Orthorhombic Ti3Co2IrAl6 from first principles

This crystal was modelled from TiCoAl2 (P4/mmm) by replacing 33.3% of the Co by Ir in an ordered pattern.

Method
Structure relaxed by r2SCAN in our DFT code. Relaxed separately: the hybrid HSE06 (our DFT code), PBEsol (our DFT code) and the machine-learned potential PET-OMat-S.

Computing times, on virtual CPUs of a shared AMD EPYC server
Method | k-points | One run
r2SCAN (our DFT code) | 8×8×5 | 1.9 min on 1 CPU
r2SCAN (VASP) | 8×8×5 | not given
PBEsol (our DFT code) | 8×8×5 | 62 s on 1 CPU
r2SCAN (our DFT code, second run) | 8×8×5 | 72 s on 1 CPU
MS0 (VASP) | 8×8×5 | not given
HSE06 (our DFT code) | 8×8×5 | 72 s on 8 CPUs
PET-OMat-S | n/a | under 1 s on 1 CPU
One run is the wall time to compute the 12-atom cell from scratch, at fixed geometry with those k-points, plus any analysis of its bands, orbitals and charges, which differs between methods.

The properties listed below are for a state with no moment on Co. HSE06 tends to make a metal's bands too wide and its moments too large, so a GGA is often nearer to measurement. The density of states is a broadened average over interpolated bands, and can be 20% or more from the value at the Fermi level itself.

Structure
The crystal is orthorhombic, Cmmm (No. 65), with a = 4.027 Å, b = 12.076 Å, c = 6.945 Å. Its sites are Al 4l (0, 1/2, 0.284), 8n (0, 0.1706, 0.289); Ti 2a (0, 0, 0), 4i (0, 0.3330, 0); Ir 2d (0, 0, 1/2); Co 4j (0, 0.3328, 1/2).

Properties
Property | Method and value
Formation energy (eV/atom) | r2SCAN gives −0.561, HSE06 gives −0.545, PBEsol gives −0.550, PET-OMat-S gives −0.549
Volume per atom (Å³) | r2SCAN gives 14.07, HSE06 gives 14.00, PBEsol gives 13.93, PET-OMat-S gives 14.35
Bulk modulus (GPa) | HSE06 gives 153, PBEsol gives 150, PET-OMat-S gives 134
Density of states within 0.4 eV of E_F (states/eV per atom) | r2SCAN gives 0.64, HSE06 gives 0.43, PBEsol gives 0.71
Shear modulus (GPa) | HSE06 gives 101, PBEsol gives 88, PET-OMat-S gives 81
Debye temperature from elasticity (K) | HSE06 gives 557, PBEsol gives 521, PET-OMat-S gives 504

It has no band gap in r2SCAN, and the states at the Fermi level are mainly Ti d and Co d. It has none in HSE06 either.

Stability
At 0 K, r2SCAN finds no imaginary vibration at the zone centre.